Relaxed structures: Ca6Pb2NSe

In Ca6Pb2NSe, one Se atom in 4 was replaced by P, S or Cl. All runs used one cell of 40 atoms, in which the atoms and the lattice relaxed.

Ca6Pb2NSe (Fm-3m), relaxed in PBEsol (VASP):
{"group": "Fm-3m", "cell": {"a": 10.265}, "sites": [["Ca", "24e", 0, 0, 0.269], ["N", "4b", 0, 0, 0.5], ["Pb", "8c", 0.25, 0.25, 0.25], ["Se", "4a", 0, 0, 0]]}

P substituting for Se in Ca6Pb2NSe (Fm-3m), 1 in 4, relaxed in PBEsol (VASP):
{"group": "Pm-3m", "cell": {"a": 10.26}, "sites": [["Ca", "6e", 0, 0, 0.2629], ["Ca", "6f", 0.269, 0.5, 0.5], ["Ca", "12h", 0, 0.2301, 0.5], ["N", "1b", 0.5, 0.5, 0.5], ["N", "3d", 0, 0, 0.5], ["P", "1a", 0, 0, 0], ["Pb", "8g", 0.2513, 0.2513, 0.2513], ["Se", "3c", 0, 0.5, 0.5]]}

S substituting for Se in Ca6Pb2NSe (Fm-3m), 1 in 4, relaxed in PBEsol (VASP):
{"group": "Pm-3m", "cell": {"a": 10.23}, "sites": [["Ca", "6e", 0, 0, 0.2645], ["Ca", "6f", 0.2687, 0.5, 0.5], ["Ca", "12h", 0, 0.2305, 0.5], ["N", "1b", 0.5, 0.5, 0.5], ["N", "3d", 0, 0, 0.5], ["Pb", "8g", 0.2497, 0.2497, 0.2497], ["S", "1a", 0, 0, 0], ["Se", "3c", 0, 0.5, 0.5]]}

Cl substituting for Se in Ca6Pb2NSe (Fm-3m), 1 in 4, relaxed in PBEsol (VASP):
40
Lattice="-0.0194 0.0166 -10.2222 -0.0136 -10.2111 0.0166 -10.2312 -0.0136 -0.0194" pbc="T T T"
Ca -2.795 -10.186 -10.193
Ca -0.033 -7.44 -10.206
Ca -2.392 -5.085 -9.961
Ca -5.131 -2.345 -9.912
Ca -5.176 -9.885 -7.859
Ca -9.993 -5.095 -7.876
Pb -7.813 -7.705 -7.752
Pb -7.761 -2.472 -7.79
Pb -2.567 -7.662 -7.677
Pb -2.494 -2.449 -7.729
Ca -10.253 -10.206 -7.472
Ca -5.393 -5.465 -7.475
Ca -2.774 -4.8 -5.416
Ca -5.472 -2.746 -5.442
Se -5.141 -10.208 -5.108
N -0.026 -10.201 -5.098
Ca -7.894 -9.913 -5.105
Ca -0.318 -7.843 -5.093
N -5.134 -5.102 -5.116
Se -0.019 -5.095 -5.106
Ca -9.951 -2.361 -5.139
Ca -2.375 -0.291 -5.127
Ca -4.797 -7.458 -4.79
Ca -7.495 -5.404 -4.816
Ca -4.876 -4.739 -2.757
Ca -0.016 0.002 -2.76
Pb -7.702 -2.542 -2.556
Pb -7.775 -7.755 -2.503
Pb -2.456 -2.499 -2.48
Pb -2.508 -7.732 -2.443
Ca -0.276 -5.109 -2.356
Ca -5.093 -0.319 -2.373
Ca -5.138 -7.858 -0.32
Ca -7.877 -5.119 -0.271
N -5.132 -10.216 0.003
Cl -0.016 -10.209 0.013
Se -5.125 -5.11 -0.005
N -0.009 -5.103 0.005
Ca -0.005 -2.75 -0.007
Ca -7.474 -0.018 -0.039
